Relaxed structures: PtNiGe2

Films of PtNiGe2 with (010) faces were cut to different thicknesses. Each has the bulk's composition, and bare surfaces. Indices refer to the conventional cell of the ordered crystal (Pmc21). The in-plane lattice was held at the bulk's, and all atoms relaxed.

The (010) surface of PtNiGe2 (Pmc21), 12.1 Å film, relaxed in PBE (GPAW):
16
Lattice="5.5831 0 0 0 3.6056 0 0 0 24.322" pbc="T T F"
Pt 2.982 0 6.816
Ge 4.612 1.803 7.101
Ge 0.993 0 8.215
Ni 2.74 1.803 8.83
Ni 5.512 1.803 9.434
Ge 3.834 0 9.975
Ge 1.71 1.803 11.031
Pt 5.533 0 11.781
Pt 2.741 0 12.541
Ge 4.502 1.803 13.291
Ge 1.042 0 14.347
Ni 2.721 1.803 14.888
Ni 5.531 1.803 15.492
Ge 3.785 0 16.107
Ge 1.821 1.803 17.221
Pt 0.19 0 17.506
